Relaxed structures: BaSrTi2O6

Hydrostatic pressure was applied to BaSrTi2O6. The atoms and the lattice relaxed at each pressure.

BaSrTi2O6 (P4/mmm), at 3 GPa, relaxed in PBE (VASP):
{"group": "P4/mmm", "cell": {"a": 3.965, "c": 7.925}, "sites": [["Ba", "1c", 0.5, 0.5, 0], ["O", "1a", 0, 0, 0], ["O", "1b", 0, 0, 0.5], ["O", "4i", 0, 0.5, 0.2586], ["Sr", "1d", 0.5, 0.5, 0.5], ["Ti", "2g", 0, 0, 0.2551]]}

BaSrTi2O6 (P4/mmm), at 6 GPa, relaxed in PBE (VASP):
{"group": "P4/mmm", "cell": {"a": 3.944, "c": 7.882}, "sites": [["Ba", "1c", 0.5, 0.5, 0], ["O", "1a", 0, 0, 0], ["O", "1b", 0, 0, 0.5], ["O", "4i", 0, 0.5, 0.2586], ["Sr", "1d", 0.5, 0.5, 0.5], ["Ti", "2g", 0, 0, 0.255]]}

BaSrTi2O6 (P4/mmm), at 12 GPa, relaxed in PBE (VASP):
{"group": "P4/mmm", "cell": {"a": 3.905, "c": 7.804}, "sites": [["Ba", "1c", 0.5, 0.5, 0], ["O", "1a", 0, 0, 0], ["O", "1b", 0, 0, 0.5], ["O", "4i", 0, 0.5, 0.2587], ["Sr", "1d", 0.5, 0.5, 0.5], ["Ti", "2g", 0, 0, 0.2547]]}
